Relaxed structures: NiCu4

In NiCu4, every Cu atom was replaced by Co, Ru, Ag or In. Each began in the structure of NiCu4, and the atoms and the lattice relaxed within its symmetry.

NiAg4 (I4/mmm), relaxed in PBEsol (VASP):
{"group": "I4/mmm", "cell": {"a": 2.837, "c": 19.035}, "sites": [["Ag", "4e", 0, 0, 0.1962], ["Ag", "4e", 0, 0, 0.4111], ["Ni", "2a", 0, 0, 0]]}

NiIn4 (I4/mmm), unstable to distortion according to a learned potential, relaxed in r2SCAN (VASP):
{"group": "I4/mmm", "cell": {"a": 3.137, "c": 22.017}, "sites": [["In", "4e", 0, 0, 0.1878], ["In", "4e", 0, 0, 0.4285], ["Ni", "2a", 0, 0, 0]]}

NiIn4 (I4/mmm), unstable to distortion according to a learned potential, relaxed in PBEsol (VASP):
{"group": "I4/mmm", "cell": {"a": 3.125, "c": 21.594}, "sites": [["In", "4e", 0, 0, 0.1888], ["In", "4e", 0, 0, 0.4276], ["Ni", "2a", 0, 0, 0]]}

NiCo4 (I4/mmm), held on the lattice of NiCu4, spin-polarized, relaxed in r2SCAN (VASP):
{"group": "I4/mmm", "cell": {"a": 2.515, "c": 17.759}, "sites": [["Co", "4e", 0, 0, 0.1999], ["Co", "4e", 0, 0, 0.3998], ["Ni", "2a", 0, 0, 0]]}

NiCo4 (I4/mmm), held on the lattice of NiCu4, spin-polarized, relaxed in PBEsol (VASP):
{"group": "I4/mmm", "cell": {"a": 2.508, "c": 17.674}, "sites": [["Co", "4e", 0, 0, 0.1999], ["Co", "4e", 0, 0, 0.3987], ["Ni", "2a", 0, 0, 0]]}
